Computed properties of Ir5Rh3 (P4/mmm)

The starting structure is a calculated one from the Alexandria database (agm003290741).

We optimised the atoms and lattice with plane-wave r2SCAN in VASP, keeping the symmetry. We then ran the hybrid HSE06 (VASP) on the result. For comparison we relaxed it with PBEsol (VASP) and the machine-learned potential PET-MAD-S 1.6.

Computing times, on virtual CPUs of a shared Intel Xeon server
Method | k-points | One run
r2SCAN (VASP) | 14×14×3 | 3.9 min on 2 CPUs
PBEsol (VASP) | 14×14×3 | 3.1 min on 1 CPU
MN15-L (VASP) | 14×14×3 | 17 min on 4 CPUs
revTPSS (VASP) | 14×14×3 | 9.6 min on 1 CPU
HSE06 (VASP) | 14×14×4 | 3.2 h on 16 CPUs
PET-MAD-S 1.6 | n/a | under 1 s on 1 CPU
One run is the wall time to compute the 8-atom cell from scratch, at fixed geometry with those k-points, plus any analysis of its bands, orbitals and charges, which differs between methods. HSE06 (VASP) takes its exact exchange from every second k-point along each axis.

HSE06 tends to make a metal's bands too wide and its moments too large, so a GGA is often nearer to measurement. The density of states is a broadened average over interpolated bands, and can be 20% or more from the value at the Fermi level itself. The k-mesh alone can make changes of about 3% in the density of states, so its trend here is hardly resolved.

The crystal is tetragonal (P4/mmm). Its primitive cell in extended XYZ format, in Å:
8
Lattice="2.7109 0 0 0 2.7109 0 0 0 15.3488" pbc="T T T"
Rh 0 0 0
Rh 1.355 1.355 5.767
Rh 1.355 1.355 9.581
Ir 0 0 7.674
Ir 0 0 3.825
Ir 0 0 11.524
Ir 1.355 1.355 1.934
Ir 1.355 1.355 13.414

At 0 K, PBEsol finds no imaginary vibration at the zone centre.

Property | Method and value
Formation energy (eV/atom) | r2SCAN gives −0.011, PBEsol gives −0.012, PET-MAD-S 1.6 gives −0.008
Bulk modulus (GPa) | PBEsol gives 354, PET-MAD-S 1.6 gives 276
Density of states within 0.4 eV of E_F (states/eV per atom) | r2SCAN gives 1.06, PBEsol gives 1.08, HSE06 gives 0.80
Shear modulus (GPa) | PBEsol gives 215, PET-MAD-S 1.6 gives 181